Relaxed structures: Ga2TeSe

A uniaxial stress strained Ga2TeSe along [11-20]. Positive strain is tensile. The atoms and the rest of the lattice relaxed, so that the only stress is the imposed one.

Ga2TeSe (P-6m2), -2% uniaxial strain along [11-20], relaxed in PBE+D3(BJ) (VASP):
{"group": "Amm2", "cell": {"a": 16.339, "b": 3.853, "c": 6.84}, "sites": [["Ga", "4c", 0.075, 0, 0.0003], ["Ga", "4c", 0.4257, 0, 0.6669], ["Se", "4c", 0.1436, 0, 0.6691], ["Te", "4c", 0.3423, 0, 0.9971]]}

Ga2TeSe (P-6m2), -1% uniaxial strain along [11-20], relaxed in PBE+D3(BJ) (VASP):
{"group": "Amm2", "cell": {"a": 16.305, "b": 3.893, "c": 6.826}, "sites": [["Ga", "4c", 0.0752, 0, 0.0004], ["Ga", "4c", 0.4255, 0, 0.6665], ["Se", "4c", 0.1434, 0, 0.6681], ["Te", "4c", 0.3424, 0, 0.9983]]}

Ga2TeSe (P-6m2), +1% uniaxial strain along [11-20], relaxed in PBE+D3(BJ) (VASP):
{"group": "Amm2", "cell": {"a": 16.234, "b": 3.971, "c": 6.795}, "sites": [["Ga", "4c", 0.0756, 0, 0.0004], ["Ga", "4c", 0.4251, 0, 0.3332], ["Se", "4c", 0.1432, 0, 0.3347], ["Te", "4c", 0.3425, 0, 0.9984]]}

Ga2TeSe (P-6m2), +2% uniaxial strain along [11-20], relaxed in PBE+D3(BJ) (VASP):
{"group": "Amm2", "cell": {"a": 16.191, "b": 4.011, "c": 6.781}, "sites": [["Ga", "4c", 0.0758, 0, 0.0005], ["Ga", "4c", 0.4249, 0, 0.3333], ["Se", "4c", 0.1431, 0, 0.3359], ["Te", "4c", 0.3426, 0, 0.997]]}

Ga2TeSe (P-6m2), +2% uniaxial strain along [11-20], other dimensions held, relaxed in PBE+D3(BJ) (VASP):
{"group": "Amm2", "cell": {"a": 16.267, "b": 4.011, "c": 6.81}, "sites": [["Ga", "4c", 0.0755, 0, 0.0004], ["Ga", "4c", 0.4251, 0, 0.3333], ["Se", "4c", 0.1424, 0, 0.3354], ["Te", "4c", 0.3433, 0, 0.9975]]}
